Relaxed structures: Ca5Pd2

Films of Ca5Pd2 with (001) faces were cut to different thicknesses. Each has the bulk's composition, and bare surfaces. The in-plane lattice was held at the bulk's, and all atoms relaxed.

Ca5Pd2 (C2/c), relaxed in r2SCAN:
{"group": "C2/c", "cell": {"a": 16.498, "b": 6.694, "c": 7.683, "beta": 97.28}, "sites": [["Ca", "4e", 0, 0.0745, 0.25], ["Ca", "8f", 0.0909, 0.3938, 0.917], ["Ca", "8f", 0.2165, 0.0788, 0.3206], ["Pd", "8f", 0.1107, 0.2099, 0.5817]]}

Ca5Pd2 (C2/c), relaxed in PBEsol:
{"group": "C2/c", "cell": {"a": 16.235, "b": 6.575, "c": 7.623, "beta": 97.35}, "sites": [["Ca", "4e", 0, 0.0784, 0.25], ["Ca", "8f", 0.0904, 0.3896, 0.9183], ["Ca", "8f", 0.2175, 0.0799, 0.3204], ["Pd", "8f", 0.1103, 0.2086, 0.5813]]}

Ca5Pd2 (C2/c), relaxed in r2SCAN+D3(BJ)-ATM:
{"group": "C2/c", "cell": {"a": 16.361, "b": 6.636, "c": 7.658, "beta": 97.33}, "sites": [["Ca", "4e", 0, 0.0769, 0.25], ["Ca", "8f", 0.0907, 0.3913, 0.918], ["Ca", "8f", 0.2171, 0.0789, 0.3204], ["Pd", "8f", 0.1103, 0.2094, 0.5813]]}

The (001) surface of Ca5Pd2 (C2/c), 3.8 Å film, relaxed in r2SCAN:
7
Lattice="8.9034 -0.0054 0 -2.5125 6.2044 0 0 0 15.5513" pbc="T T F"
Ca -0.356 2.226 6.026
Ca 4.581 2.195 7.322
Pd 6.849 0.431 7.581
Ca -1.922 5.407 7.776
Pd 1.631 1.928 7.97
Ca 2.032 4.774 8.229
Ca 8.069 2.027 9.525

The (001) surface of Ca5Pd2 (C2/c), 3.8 Å film, relaxed in PBEsol:
7
Lattice="8.7581 0 0 -2.4678 6.0939 0 0 0 15.5513" pbc="T T F"
Ca -0.345 2.164 6.037
Ca 4.508 2.213 7.323
Pd 6.734 0.41 7.58
Ca -1.879 5.289 7.776
Pd 1.62 1.885 7.972
Ca 1.964 4.73 8.229
Ca 7.952 1.977 9.515

The (001) surface of Ca5Pd2 (C2/c), 3.8 Å film, relaxed in r2SCAN+D3(BJ)-ATM:
7
Lattice="8.8281 -0.0048 0 -2.4909 6.151 0 0 0 15.5513" pbc="T T F"
Ca -0.312 2.217 6.03
Ca 4.528 2.198 7.26
Pd 6.784 0.413 7.547
Ca -1.899 5.345 7.776
Pd 1.632 1.907 8.004
Ca 2.011 4.759 8.291
Ca 7.965 1.989 9.521

The (001) surface of Ca5Pd2 (C2/c), 7.6 Å film, relaxed in r2SCAN:
14
Lattice="8.9034 -0.0054 0 -2.5125 6.2044 0 0 0 19.3314" pbc="T T F"
Ca 0.169 2.907 6.523
Pd 6.839 0.76 6.816
Ca 3.855 0.991 7.102
Ca -2.172 5.812 7.891
Ca 3.577 4.519 8.328
Pd 1.66 2.117 8.824
Ca 6.851 2.008 9.27
Ca 0.459 4.563 10.062
Pd 5.649 4.454 10.507
Ca 3.732 2.052 11.004
Ca 0.577 0.764 11.44
Ca 3.455 5.58 12.229
Pd 0.47 5.811 12.515
Ca 7.141 3.664 12.808

The (001) surface of Ca5Pd2 (C2/c), 7.6 Å film, relaxed in PBEsol:
14
Lattice="8.7581 0 0 -2.4678 6.0939 0 0 0 19.3314" pbc="T T F"
Ca 0.157 2.848 6.54
Pd 6.719 0.756 6.836
Ca 3.789 0.983 7.126
Ca -2.135 5.681 7.891
Ca 3.503 4.433 8.341
Pd 1.613 2.066 8.846
Ca 6.766 1.956 9.282
Ca 0.428 4.504 10.049
Pd 5.581 4.393 10.485
Ca 3.691 2.027 10.99
Ca 0.571 0.779 11.44
Ca 3.405 5.477 12.206
Pd 0.475 5.704 12.495
Ca 7.037 3.612 12.791

The (001) surface of Ca5Pd2 (C2/c), 7.6 Å film, relaxed in r2SCAN+D3(BJ)-ATM:
14
Lattice="8.8281 -0.0048 0 -2.4909 6.151 0 0 0 19.3314" pbc="T T F"
Ca 0.168 2.889 6.515
Pd 6.779 0.752 6.807
Ca 3.821 0.987 7.092
Ca -2.149 5.746 7.881
Ca 3.538 4.479 8.334
Pd 1.635 2.095 8.832
Ca 6.806 1.977 9.27
Ca 0.442 4.538 10.061
Pd 5.613 4.42 10.499
Ca 3.71 2.036 10.997
Ca 0.569 0.774 11.45
Ca 3.427 5.528 12.24
Pd 0.469 5.763 12.524
Ca 7.08 3.626 12.816

The (001) surface of Ca5Pd2 (C2/c), 11.3 Å film, relaxed in r2SCAN:
21
Lattice="8.9034 -0.0054 0 -2.5125 6.2044 0 0 0 23.1114" pbc="T T F"
Ca 0.211 2.919 6.514
Pd 6.876 0.726 6.74
Ca 3.866 0.989 7.113
Ca -2.126 5.818 7.892
Ca 3.567 4.523 8.267
Pd 1.657 2.14 8.83
Ca 6.891 1.995 9.164
Ca 0.444 4.52 10.212
Pd 5.73 4.427 10.332
Ca 3.719 2.084 10.968
Ca 0.515 0.709 11.556
Ca 3.647 5.666 12.144
Pd 0.573 5.95 12.78
Ca 6.817 3.49 12.899
Ca 1.431 3.395 13.947
Pd 7.602 0.936 14.281
Ca 4.572 1.319 14.844
Ca 1.369 0.011 15.219
Ca 4.304 4.778 15.998
Pd 2.325 2.494 16.371
Ca -0.805 2.507 16.597

The (001) surface of Ca5Pd2 (C2/c), 11.3 Å film, relaxed in PBEsol:
21
Lattice="8.7581 0 0 -2.4678 6.0939 0 0 0 23.1114" pbc="T T F"
Ca 0.195 2.85 6.547
Pd 6.75 0.721 6.783
Ca 3.798 0.986 7.163
Ca -2.093 5.674 7.895
Ca 3.484 4.438 8.303
Pd 1.594 2.083 8.878
Ca 6.805 1.938 9.205
Ca 0.414 4.466 10.22
Pd 5.636 4.363 10.334
Ca 3.67 2.063 10.975
Ca 0.5 0.712 11.556
Ca 3.574 5.571 12.136
Pd 0.562 5.855 12.777
Ca 6.708 3.468 12.891
Ca 1.41 3.3 13.907
Pd 7.52 0.936 14.234
Ca 4.524 1.312 14.808
Ca -1.089 6.081 15.216
Ca 4.232 4.708 15.949
Pd 2.296 2.464 16.329
Ca -0.767 2.46 16.564

The (001) surface of Ca5Pd2 (C2/c), 11.3 Å film, relaxed in r2SCAN+D3(BJ)-ATM:
21
Lattice="8.8281 -0.0048 0 -2.4909 6.151 0 0 0 23.1114" pbc="T T F"
Ca 0.207 2.895 6.509
Pd 6.814 0.717 6.738
Ca 3.832 0.987 7.109
Ca -2.104 5.748 7.882
Ca 3.524 4.483 8.282
Pd 1.627 2.115 8.847
Ca 6.845 1.962 9.173
Ca 0.426 4.496 10.213
Pd 5.688 4.394 10.33
Ca 3.696 2.069 10.968
Ca 0.504 0.719 11.556
Ca 3.61 5.614 12.144
Pd 0.561 5.898 12.781
Ca 6.76 3.481 12.899
Ca 1.421 3.346 13.939
Pd 7.554 0.935 14.265
Ca 4.544 1.317 14.83
Ca -1.122 6.145 15.229
Ca 4.264 4.742 16.003
Pd 2.311 2.473 16.374
Ca -0.797 2.488 16.603
